Relaxed structures: Na2MgAlF7

One point defect at a time was put into Na2MgAlF7: F vacancy (next to 1 Al); Na vacancy (4-fold site). The perfect cell has 44 atoms. Its lattice was held, and the atoms relaxed.

Na2MgAlF7 (Imma), relaxed in r2SCAN:
{"group": "Imma", "cell": {"a": 7.028, "b": 9.976, "c": 7.298}, "sites": [["Al", "4b", 0, 0, 0.5], ["F", "4e", 0, 0.25, 0.1361], ["F", "8h", 0, 0.0863, 0.7219], ["F", "16j", 0.1859, 0.1127, 0.4313], ["Mg", "4c", 0.25, 0.25, 0.25], ["Na", "4a", 0, 0, 0], ["Na", "4d", 0.25, 0.25, 0.75]]}

Na2MgAlF7 (Imma), relaxed in PBEsol:
{"group": "Imma", "cell": {"a": 7.066, "b": 10.029, "c": 7.341}, "sites": [["Al", "4b", 0, 0, 0.5], ["F", "4e", 0, 0.25, 0.1364], ["F", "8h", 0, 0.0863, 0.7212], ["F", "16j", 0.1858, 0.1126, 0.4312], ["Mg", "4c", 0.25, 0.25, 0.25], ["Na", "4a", 0, 0, 0], ["Na", "4d", 0.25, 0.25, 0.75]]}

Na2MgAlF7 (Imma), relaxed in r2SCAN+D4:
{"group": "Imma", "cell": {"a": 7.011, "b": 9.959, "c": 7.279}, "sites": [["Al", "4b", 0, 0, 0.5], ["F", "4e", 0, 0.25, 0.1355], ["F", "8h", 0, 0.0865, 0.7223], ["F", "16j", 0.1862, 0.1127, 0.4315], ["Mg", "4c", 0.25, 0.25, 0.25], ["Na", "4a", 0, 0, 0], ["Na", "4d", 0.25, 0.25, 0.75]]}

A neutral F vacancy (next to 1 Al) in Na2MgAlF7 (Imma), 44-atom cell, spin-polarized, relaxed in r2SCAN:
43
Lattice="7.0279 0 0 0 0 -7.2983 0 9.976 0" pbc="T T T"
Al 3.514 0.061 -7.234
Na 0 0.016 -7.139
F 2.204 6.19 -6.898
F 4.824 6.19 -6.898
F 2.212 8.93 -6.688
F 4.816 8.93 -6.688
F 0 7.553 -6.299
F 3.514 4.205 -5.761
F 3.514 0.945 -5.623
Mg 1.75 7.479 -5.47
Mg 5.278 7.479 -5.47
Na 1.818 2.569 -5.416
Na 5.21 2.569 -5.416
F 0 4.066 -5.357
F 3.514 7.401 -4.673
F 1.309 6.017 -4.266
F 5.719 6.017 -4.266
F 1.316 8.698 -3.971
F 5.712 8.698 -3.971
Na 3.514 5.133 -3.755
Al 0 4.926 -3.731
Na 3.514 0.026 -3.591
Al 0 9.852 -3.519
F 1.31 3.792 -3.239
F 5.718 3.792 -3.239
F 1.299 1.052 -3.128
F 5.729 1.052 -3.128
F 3.514 2.412 -2.69
F 0 5.799 -2.123
Mg 1.762 2.483 -1.851
Mg 5.266 2.483 -1.851
F 0 9.103 -1.87
F 3.514 5.905 -1.705
Na 1.751 7.494 -1.737
Na 5.277 7.494 -1.737
F 3.514 9.143 -1.534
F 0 2.552 -1.047
F 2.215 3.924 -0.598
F 4.813 3.924 -0.598
F 2.21 1.178 -0.462
F 4.818 1.178 -0.462
Na 0 4.867 -0.114
Al 3.514 5.051 -0.087

A neutral F vacancy (next to 1 Al) in Na2MgAlF7 (Imma), 44-atom cell, spin-polarized, relaxed in PBEsol:
43
Lattice="7.0664 0 0 0 0 -7.3411 0 10.0285 0" pbc="T T T"
Al 3.533 0.061 -7.278
Na 0 0.014 -7.177
F 2.216 6.221 -6.939
F 4.85 6.221 -6.939
F 2.225 8.979 -6.726
F 4.842 8.979 -6.726
F 0 7.594 -6.333
F 3.533 4.231 -5.798
F 3.533 0.954 -5.666
Na 1.827 2.589 -5.465
Na 5.24 2.589 -5.465
Mg 1.759 7.519 -5.502
Mg 5.307 7.519 -5.502
F 0 4.087 -5.379
F 3.533 7.439 -4.703
F 1.314 6.051 -4.288
F 5.752 6.051 -4.288
F 1.322 8.75 -3.996
F 5.745 8.75 -3.996
Na 3.533 5.165 -3.778
Al 0 4.953 -3.749
Na 3.533 0.042 -3.61
Al 0 9.894 -3.52
F 1.319 3.817 -3.255
F 5.747 3.817 -3.255
F 1.299 1.06 -3.157
F 5.768 1.06 -3.157
F 3.533 2.418 -2.701
F 0 5.828 -2.136
Mg 1.771 2.496 -1.863
Mg 5.295 2.496 -1.863
F 0 9.141 -1.876
F 3.533 5.932 -1.709
Na 1.766 7.525 -1.741
Na 5.3 7.525 -1.741
F 3.533 9.189 -1.539
F 0 2.568 -1.055
F 2.228 3.943 -0.598
F 4.838 3.943 -0.598
F 2.22 1.18 -0.471
F 4.846 1.18 -0.471
Na 0 4.887 -0.114
Al 3.533 5.076 -0.086

A neutral F vacancy (next to 1 Al) in Na2MgAlF7 (Imma), 44-atom cell, spin-polarized, relaxed in r2SCAN+D4:
43
Lattice="7.0109 0 0 0 0 -7.2791 0 9.9586 0" pbc="T T T"
Al 3.505 0.063 -7.213
Na 0 0.009 -7.111
F 2.197 6.182 -6.883
F 4.814 6.182 -6.883
F 2.205 8.917 -6.668
F 4.806 8.917 -6.668
F 0 7.542 -6.284
F 3.505 4.197 -5.745
F 3.505 0.947 -5.603
Mg 1.746 7.466 -5.455
Mg 5.265 7.466 -5.455
Na 1.814 2.564 -5.396
Na 5.197 2.564 -5.396
F 0 4.057 -5.347
F 3.505 7.391 -4.654
F 1.309 6.006 -4.255
F 5.702 6.006 -4.255
F 1.315 8.679 -3.954
F 5.696 8.679 -3.954
Al 0 4.917 -3.723
Na 3.505 5.114 -3.742
Na 3.505 0.015 -3.585
Al 0 9.835 -3.511
F 1.309 3.784 -3.234
F 5.702 3.784 -3.234
F 1.299 1.051 -3.124
F 5.712 1.051 -3.124
F 3.505 2.411 -2.689
F 0 5.791 -2.116
F 0 9.09 -1.86
Mg 1.758 2.478 -1.847
Mg 5.253 2.478 -1.847
F 3.505 5.899 -1.705
Na 1.747 7.481 -1.74
Na 5.264 7.481 -1.74
F 3.505 9.126 -1.53
F 0 2.55 -1.042
F 2.207 3.92 -0.599
F 4.804 3.92 -0.599
F 2.202 1.179 -0.458
F 4.809 1.179 -0.458
Na 0 4.862 -0.114
Al 3.505 5.044 -0.089

A neutral Na vacancy (4-fold site) in Na2MgAlF7 (Imma), 44-atom cell, spin-polarized, relaxed in r2SCAN:
43
Lattice="7.0279 0 0 0 0 -7.2983 0 9.976 0" pbc="T T T"
F 4.843 6.17 -6.864
F 4.84 8.793 -6.869
F 2.216 6.128 -6.82
F 2.215 8.842 -6.822
F 0 7.484 -6.252
F 3.649 0.738 -5.709
F 3.646 4.254 -5.706
Na 5.267 2.498 -5.492
Mg 1.751 7.485 -5.47
Mg 5.264 7.485 -5.47
F 6.883 0.74 -5.234
F 6.88 4.255 -5.231
F 3.501 7.486 -4.686
F 1.287 6.129 -4.116
F 5.689 6.175 -4.073
F 1.286 8.842 -4.118
F 5.688 8.799 -4.077
Na 3.395 0.169 -3.619
Na 3.395 4.824 -3.616
Al 6.986 5.025 -3.607
Al 6.986 9.947 -3.609
F 1.238 1.099 -3.088
F 5.679 1.1 -3.113
F 1.237 3.895 -3.086
F 5.678 3.898 -3.109
F 3.5 2.497 -2.65
F 7.015 5.871 -1.986
F 7.013 9.1 -1.989
Mg 1.75 2.497 -1.819
Mg 5.265 2.496 -1.821
Na 1.754 7.485 -1.841
Na 5.266 7.485 -1.812
F 3.517 5.868 -1.653
F 3.514 9.101 -1.656
F 0.001 2.496 -0.988
F 2.264 1.098 -0.554
F 2.263 3.895 -0.553
F 4.852 1.098 -0.529
F 4.85 3.891 -0.524
Na 0.112 0.158 -0.022
Na 0.113 4.837 -0.02
Al 3.543 5.023 -0.032
Al 3.543 9.944 -0.034

A neutral Na vacancy (4-fold site) in Na2MgAlF7 (Imma), 44-atom cell, spin-polarized, relaxed in PBEsol:
43
Lattice="7.0664 0 0 0 0 -7.3411 0 10.0285 0" pbc="T T T"
F 2.228 6.16 -6.86
F 4.869 6.205 -6.909
F 4.867 8.837 -6.914
F 2.226 8.888 -6.862
F 0 7.524 -6.286
F 3.67 0.739 -5.749
F 3.667 4.278 -5.745
Na 5.293 2.511 -5.525
Mg 1.76 7.525 -5.502
Mg 5.293 7.524 -5.502
F 6.92 0.743 -5.258
F 6.918 4.279 -5.255
F 3.52 7.525 -4.718
F 1.294 6.161 -4.141
F 5.721 6.209 -4.094
F 5.719 8.845 -4.098
F 1.293 8.889 -4.143
Na 3.411 0.17 -3.646
Na 3.411 4.849 -3.643
Al 7.024 5.051 -3.629
Al 7.024 10 -3.632
F 1.244 1.104 -3.105
F 5.71 1.106 -3.131
F 1.244 3.917 -3.103
F 5.709 3.919 -3.126
F 3.52 2.511 -2.663
F 7.055 5.9 -2.003
F 7.053 9.151 -2.006
Na 1.763 7.524 -1.851
Mg 1.76 2.51 -1.83
Mg 5.294 2.51 -1.832
Na 5.295 7.525 -1.814
F 3.534 5.895 -1.657
F 3.531 9.151 -1.661
F 0 2.51 -0.996
F 2.277 1.103 -0.558
F 2.276 3.916 -0.556
F 4.879 1.103 -0.533
F 4.877 3.911 -0.527
Na 0.117 0.163 -0.018
Na 0.118 4.858 -0.016
Al 3.563 5.049 -0.03
Al 3.563 9.997 -0.033

A neutral Na vacancy (4-fold site) in Na2MgAlF7 (Imma), 44-atom cell, spin-polarized, relaxed in r2SCAN+D4:
43
Lattice="7.0109 0 0 0 0 -7.2791 0 9.9586 0" pbc="T T T"
F 4.831 8.779 -6.85
F 2.209 6.118 -6.804
F 4.833 6.16 -6.848
F 2.207 8.826 -6.805
F 0 7.472 -6.241
F 3.639 0.74 -5.69
F 3.637 4.244 -5.688
Na 5.254 2.493 -5.472
Mg 1.747 7.472 -5.456
Mg 5.251 7.472 -5.455
F 6.867 0.741 -5.223
F 6.866 4.245 -5.221
F 3.493 7.472 -4.669
F 1.286 6.118 -4.105
F 5.673 6.163 -4.062
F 1.286 8.826 -4.105
F 5.672 8.784 -4.065
Na 3.387 0.167 -3.609
Na 3.386 4.818 -3.607
Al 6.969 5.016 -3.598
Al 6.969 9.929 -3.599
F 1.237 1.098 -3.081
F 5.663 1.099 -3.107
F 1.236 3.887 -3.08
F 5.662 3.889 -3.104
F 3.491 2.493 -2.647
F 6.997 5.862 -1.979
F 6.996 9.082 -1.98
Mg 1.746 2.493 -1.814
Mg 5.252 2.492 -1.816
Na 1.749 7.472 -1.833
Na 5.253 7.472 -1.81
F 3.508 5.859 -1.653
F 3.506 9.083 -1.654
F 0.001 2.492 -0.981
F 2.257 1.098 -0.55
F 4.843 1.097 -0.526
F 2.256 3.887 -0.55
F 4.841 3.884 -0.523
Na 0.111 0.157 -0.022
Na 0.111 4.827 -0.021
Al 3.535 5.015 -0.032
Al 3.535 9.927 -0.034
